Relaxed structures: TiHfCN

In TiHfCN, one N atom in 8 (next to 1 Hf and 5 Ti) was replaced by B, O or P. All runs used one cell of 32 atoms, in which the atoms and the lattice relaxed.

B substituting for N (next to 1 Hf and 5 Ti) in TiHfCN (P4mm), 1 in 8, relaxed in r2SCAN (VASP):
{"group": "I4mm", "cell": {"a": 6.315, "c": 17.857}, "sites": [["B", "2a", 0, 0, 0.1291], ["C", "8c", 0.2488, 0.2488, 0.747], ["C", "8c", 0.2491, 0.2491, 0.5011], ["Hf", "2a", 0, 0, 0.0016], ["Hf", "2a", 0, 0, 0.5064], ["Hf", "4b", 0, 0.5, 0.0063], ["Hf", "8c", 0.2498, 0.2498, 0.3719], ["N", "2a", 0, 0, 0.3729], ["N", "2a", 0, 0, 0.6284], ["N", "2a", 0, 0, 0.8724], ["N", "4b", 0, 0.5, 0.1284], ["N", "4b", 0, 0.5, 0.3729], ["Ti", "2a", 0, 0, 0.2483], ["Ti", "2a", 0, 0, 0.7434], ["Ti", "4b", 0, 0.5, 0.2436], ["Ti", "8c", 0.2479, 0.2479, 0.1288]]}

B substituting for N (next to 1 Hf and 5 Ti) in TiHfCN (P4mm), 1 in 8, relaxed in PBEsol (VASP):
{"group": "I4mm", "cell": {"a": 6.275, "c": 17.721}, "sites": [["B", "2a", 0, 0, 0.1292], ["C", "8c", 0.2491, 0.2491, 0.7467], ["C", "8c", 0.2493, 0.2493, 0.5016], ["Hf", "2a", 0, 0, 0.0011], ["Hf", "2a", 0, 0, 0.5058], ["Hf", "4b", 0, 0.5, 0.006], ["Hf", "8c", 0.2499, 0.2499, 0.3721], ["N", "2a", 0, 0, 0.3728], ["N", "2a", 0, 0, 0.6286], ["N", "2a", 0, 0, 0.8721], ["N", "4b", 0, 0.5, 0.1286], ["N", "4b", 0, 0.5, 0.3727], ["Ti", "2a", 0, 0, 0.2489], ["Ti", "2a", 0, 0, 0.744], ["Ti", "4b", 0, 0.5, 0.2439], ["Ti", "8c", 0.2492, 0.2492, 0.1284]]}

O substituting for N (next to 1 Hf and 5 Ti) in TiHfCN (P4mm), 1 in 8, relaxed in r2SCAN (VASP):
{"group": "I4mm", "cell": {"a": 6.312, "c": 17.728}, "sites": [["C", "8c", 0.2483, 0.2483, 0.2464], ["C", "8c", 0.2493, 0.2493, 0.0025], ["Hf", "2a", 0, 0, 0.0057], ["Hf", "2a", 0, 0, 0.5025], ["Hf", "4b", 0, 0.5, 0.006], ["Hf", "8c", 0.2494, 0.2494, 0.8716], ["N", "2a", 0, 0, 0.372], ["N", "2a", 0, 0, 0.6272], ["N", "2a", 0, 0, 0.8746], ["N", "4b", 0, 0.5, 0.128], ["N", "4b", 0, 0.5, 0.373], ["O", "2a", 0, 0, 0.1272], ["Ti", "2a", 0, 0, 0.2456], ["Ti", "2a", 0, 0, 0.7465], ["Ti", "4b", 0, 0.5, 0.2438], ["Ti", "8c", 0.2351, 0.2351, 0.6288]]}

O substituting for N (next to 1 Hf and 5 Ti) in TiHfCN (P4mm), 1 in 8, relaxed in PBEsol (VASP):
{"group": "I4mm", "cell": {"a": 6.272, "c": 17.6}, "sites": [["C", "8c", 0.2486, 0.2486, 0.2461], ["C", "8c", 0.2493, 0.2493, 0.0028], ["Hf", "2a", 0, 0, 0.0054], ["Hf", "2a", 0, 0, 0.5023], ["Hf", "4b", 0, 0.5, 0.0057], ["Hf", "8c", 0.2495, 0.2495, 0.8719], ["N", "2a", 0, 0, 0.3717], ["N", "2a", 0, 0, 0.6276], ["N", "2a", 0, 0, 0.8742], ["N", "4b", 0, 0.5, 0.1283], ["N", "4b", 0, 0.5, 0.3727], ["O", "2a", 0, 0, 0.1277], ["Ti", "2a", 0, 0, 0.246], ["Ti", "2a", 0, 0, 0.7468], ["Ti", "4b", 0, 0.5, 0.2441], ["Ti", "8c", 0.2358, 0.2358, 0.6284]]}

P substituting for N (next to 1 Hf and 5 Ti) in TiHfCN (P4mm), 1 in 8, relaxed in r2SCAN (VASP):
{"group": "I4mm", "cell": {"a": 6.354, "c": 17.992}, "sites": [["C", "8c", 0.2489, 0.2489, 0.7477], ["C", "8c", 0.2491, 0.2491, 0.4999], ["Hf", "2a", 0, 0, 0.5027], ["Hf", "2a", 0, 0, 0.9957], ["Hf", "4b", 0, 0.5, 0.0063], ["Hf", "8c", 0.2499, 0.2499, 0.3714], ["N", "2a", 0, 0, 0.374], ["N", "2a", 0, 0, 0.6273], ["N", "2a", 0, 0, 0.8718], ["N", "4b", 0, 0.5, 0.1285], ["N", "4b", 0, 0.5, 0.3729], ["P", "2a", 0, 0, 0.1287], ["Ti", "2a", 0, 0, 0.254], ["Ti", "2a", 0, 0, 0.7473], ["Ti", "4b", 0, 0.5, 0.2441], ["Ti", "8c", 0.2331, 0.2331, 0.6297]]}

P substituting for N (next to 1 Hf and 5 Ti) in TiHfCN (P4mm), 1 in 8, relaxed in PBEsol (VASP):
{"group": "I4mm", "cell": {"a": 6.315, "c": 17.848}, "sites": [["C", "8c", 0.2491, 0.2491, 0.7473], ["C", "8c", 0.2493, 0.2493, 0.5006], ["Hf", "2a", 0, 0, 0.5025], ["Hf", "2a", 0, 0, 0.9955], ["Hf", "4b", 0, 0.5, 0.006], ["Hf", "8c", 0.2499, 0.2499, 0.3717], ["N", "2a", 0, 0, 0.374], ["N", "2a", 0, 0, 0.6276], ["N", "2a", 0, 0, 0.8712], ["N", "4b", 0, 0.5, 0.1288], ["N", "4b", 0, 0.5, 0.3727], ["P", "2a", 0, 0, 0.1291], ["Ti", "2a", 0, 0, 0.2547], ["Ti", "2a", 0, 0, 0.7473], ["Ti", "4b", 0, 0.5, 0.2443], ["Ti", "8c", 0.2329, 0.2329, 0.629]]}
